Relaxed structures: Cu2GeS3

Shear strain was applied to Cu2GeS3 between [001] and [010]. The strain is the decrease of the right angle between them, in hundredths of a radian. Only the atoms relaxed in the strained cells.

Cu2GeS3 (Cc), relaxed in HSE06 (VASP):
{"group": "Cc", "cell": {"a": 6.464, "b": 11.342, "c": 6.443, "beta": 108.56}, "sites": [["Cu", "4a", 0.0045, 0.2525, 0.4991], ["Cu", "4a", 0.4983, 0.4132, 0.5001], ["Ge", "4a", 0.023, 0.4138, 0.0213], ["S", "4a", 0.3798, 0.4159, 0.1209], ["S", "4a", 0.3822, 0.2428, 0.6232], ["S", "4a", 0.3846, 0.0789, 0.1402]]}

Cu2GeS3 (Cc), +1.12% shear strain between [001] and [010], relaxed in HSE06 (VASP):
12
Lattice="1.0093 -5.6571 3.0559 1.0718 5.6691 3.0556 -6.4361 -0.0366 0.0259" pbc="T T T"
S -2.184 0.935 0.744
S -5.415 -0.988 0.757
Ge -5.309 -1.007 2.941
Ge -2.086 0.965 2.928
Cu -2.201 -2.808 3.04
Cu 1.038 2.815 3.028
Cu -5.417 -4.702 3.092
Cu -2.15 4.677 3.079
S -4.366 -2.782 3.799
S -1.039 -0.904 3.772
S -4.251 0.866 3.784
S -1.128 2.739 3.784

Cu2GeS3 (Cc), +1.12% shear strain between [001] and [010], relaxed in PBEsol (VASP):
12
Lattice="1.0183 -5.5592 3.0148 1.0806 5.571 3.0148 -6.4162 -0.0359 0" pbc="T T T"
S -5.378 -0.982 0.672
S -2.159 0.929 0.674
Ge -5.29 -1.007 2.891
Ge -2.074 0.969 2.893
Cu 1.023 -4.616 3.018
Cu -2.183 -2.757 2.981
Cu 1.053 2.763 2.98
Cu -2.135 4.624 3.018
S -4.306 -2.806 3.734
S -1.071 2.764 3.734
S -1.066 -0.939 3.752
S -4.263 0.901 3.752

Cu2GeS3 (Cc), +1.12% shear strain between [001] and [010], relaxed in r2SCAN (VASP):
12
Lattice="1.0187 -5.5991 3.0333 1.0812 5.6109 3.0333 -6.4415 -0.0362 0.0078" pbc="T T T"
S -5.403 -0.983 0.706
S -2.168 0.929 0.703
Ge -5.312 -1.008 2.914
Ge -2.084 0.969 2.911
Cu -5.415 -4.675 3.039
Cu -2.196 -2.784 3.008
Cu 1.049 2.788 3.006
Cu -2.147 4.651 3.034
S -4.34 -2.799 3.761
S -1.061 -0.932 3.761
S -4.271 0.893 3.766
S -1.096 2.758 3.754

Cu2GeS3 (Cc), +2.25% shear strain between [001] and [010], relaxed in HSE06 (VASP):
12
Lattice="0.9778 -5.6511 3.056 1.1034 5.6751 3.0555 -6.4361 -0.0735 0.0259" pbc="T T T"
S -2.178 0.917 0.744
S -5.421 -1.023 0.756
Ge -5.312 -1.037 2.94
Ge -2.084 0.953 2.929
Cu -2.212 -2.815 3.039
Cu 1.049 2.828 3.029
Cu -5.441 -4.724 3.093
Cu -2.124 4.673 3.079
S -4.377 -2.813 3.801
S -1.042 -0.914 3.771
S -4.249 0.838 3.784
S -1.118 2.725 3.782

Cu2GeS3 (Cc), +2.25% shear strain between [001] and [010], relaxed in PBEsol (VASP):
12
Lattice="0.9869 -5.5533 3.0148 1.1121 5.5769 3.0148 -6.4162 -0.0722 0" pbc="T T T"
S -5.384 -1.017 0.672
S -2.153 0.911 0.675
Ge -5.295 -1.034 2.89
Ge -2.07 0.959 2.894
Cu 0.997 -4.603 3.019
Cu -2.197 -2.763 2.982
Cu 1.068 2.775 2.979
Cu -2.109 4.618 3.017
S -4.32 -2.835 3.734
S -1.057 2.752 3.733
S -1.072 -0.95 3.752
S -4.257 0.873 3.753

Cu2GeS3 (Cc), +2.25% shear strain between [001] and [010], relaxed in r2SCAN (VASP):
12
Lattice="0.9871 -5.5931 3.0334 1.1128 5.6169 3.0332 -6.4415 -0.0727 0.0078" pbc="T T T"
S -5.409 -1.019 0.706
S -2.161 0.911 0.703
Ge -5.316 -1.036 2.914
Ge -2.081 0.958 2.911
Cu -5.438 -4.695 3.04
Cu -2.208 -2.792 3.008
Cu 1.062 2.8 3.006
Cu -2.122 4.647 3.034
S -4.352 -2.828 3.762
S -1.067 -0.943 3.761
S -4.267 0.865 3.766
S -1.084 2.745 3.753

Cu2GeS3 (Cc), +3.38% shear strain between [001] and [010], relaxed in HSE06 (VASP):
12
Lattice="0.9462 -5.645 3.0561 1.1349 5.6811 3.0554 -6.4361 -0.1103 0.0259" pbc="T T T"
S -2.171 0.899 0.745
S -5.427 -1.058 0.756
Ge -5.315 -1.066 2.94
Ge -2.083 0.941 2.929
Cu -2.222 -2.822 3.038
Cu 1.06 2.843 3.029
Cu -5.466 -4.746 3.093
Cu -2.098 4.668 3.079
S -4.387 -2.844 3.802
S -1.046 -0.925 3.772
S -4.246 0.81 3.784
S -1.108 2.711 3.781

Cu2GeS3 (Cc), +3.38% shear strain between [001] and [010], relaxed in PBEsol (VASP):
12
Lattice="0.9554 -5.5473 3.0148 1.1435 5.5828 3.0148 -6.4162 -0.1084 0" pbc="T T T"
S -5.39 -1.053 0.671
S -2.146 0.893 0.675
Ge -5.3 -1.063 2.89
Ge -2.068 0.949 2.894
Cu 0.973 -4.588 3.02
Cu -2.209 -2.77 2.981
Cu 1.081 2.787 2.978
Cu -2.084 4.614 3.017
S -4.332 -2.865 3.735
S -1.044 2.739 3.732
S -1.078 -0.96 3.751
S -4.253 0.845 3.754

Cu2GeS3 (Cc), +3.38% shear strain between [001] and [010], relaxed in r2SCAN (VASP):
12
Lattice="0.9555 -5.5871 3.0334 1.1444 5.6229 3.0332 -6.4415 -0.1092 0.0078" pbc="T T T"
S -5.415 -1.054 0.705
S -2.156 0.893 0.704
Ge -5.321 -1.065 2.913
Ge -2.078 0.948 2.912
Cu -5.464 -4.718 3.041
Cu -2.218 -2.799 3.006
Cu 1.076 2.813 3.004
Cu -2.097 4.641 3.035
S -4.363 -2.858 3.762
S -1.073 -0.953 3.761
S -4.263 0.837 3.767
S -1.07 2.732 3.752
